Orthorhombic KLi2Bi from first principles

KLi2Bi was built from KLi2As (Pmmn) by replacing As by Bi.

We optimised the atoms and lattice with plane-wave HSE06 in our DFT code, keeping the symmetry. We then ran the hybrid RS-DDH (our DFT code) on the result. For comparison we relaxed it with r2SCAN (our DFT code) and the machine-learned potential MACE-MPA-0+D3(BJ).

Computing times, on virtual CPUs of a shared AMD EPYC server
Method | k-points | One run
HSE06 (our DFT code) | 6×4×4 | 64 s on 2 CPUs
r2SCAN (our DFT code) | 6×4×4 | 36 s on 1 CPU
RS-DDH (our DFT code) | 4×2×3 | 42 s on 1 CPU
MACE-MPA-0+D3(BJ) | n/a | under 1 s on 1 CPU
One run is the wall time to compute the 8-atom cell from scratch, at fixed geometry with those k-points, plus any analysis of its bands, orbitals and charges, which differs between methods. One run of RS-DDH (our DFT code) leaves out the run for its permittivity.

Spin-orbit coupling is left out of the properties listed below, though the crystal holds Bi. RS-DDH is a range-separated dielectric-dependent hybrid on PBE, with a quarter of exact exchange within the Thomas-Fermi range and a share 1/ε∞ beyond it. By the cell's electronic permittivity in r2SCAN, 1/ε∞ is 14.6%.

The crystal is orthorhombic (Pmmn). Its primitive cell in POSCAR format:
KLi2Bi
1.0
4.856 0 0
0 7.1853 0
0 0 6.6637
Li K Bi
4 2 2
Direct
0.5 0.3025 0.5994
0 0.1975 0.4006
0.5 0.6975 0.5994
0 0.8025 0.4006
0.5 0.5 0.108
0 0 0.892
0.5 0 0.3212
0 0.5 0.6788

At 0 K, HSE06 finds no imaginary vibration at the zone centre.

Property | Method and value
Band gap (eV) | HSE06 gives 0.76, r2SCAN gives 0.74, RS-DDH gives 0.93
Formation energy (eV/atom) | HSE06 gives −0.578, r2SCAN gives −0.611, MACE-MPA-0+D3(BJ) gives −0.488
Volume per atom (Å³) | HSE06 gives 29.06, r2SCAN gives 29.12, MACE-MPA-0+D3(BJ) gives 27.35
Bulk modulus (GPa) | MACE-MPA-0+D3(BJ) gives 19
Harmonic-mean electron mass (m_e) | r2SCAN gives 0.159
Harmonic-mean hole mass (m_e) | r2SCAN gives 0.25

In HSE06 the gap is direct. All-electron WC in the program FLEUR disagrees on the band gap, giving 0.26 eV. rVV10 in our DFT code disagrees on the band gap, giving 0.27 eV. TM in the program VASP has no result, as its relaxation didn't settle in 14 steps.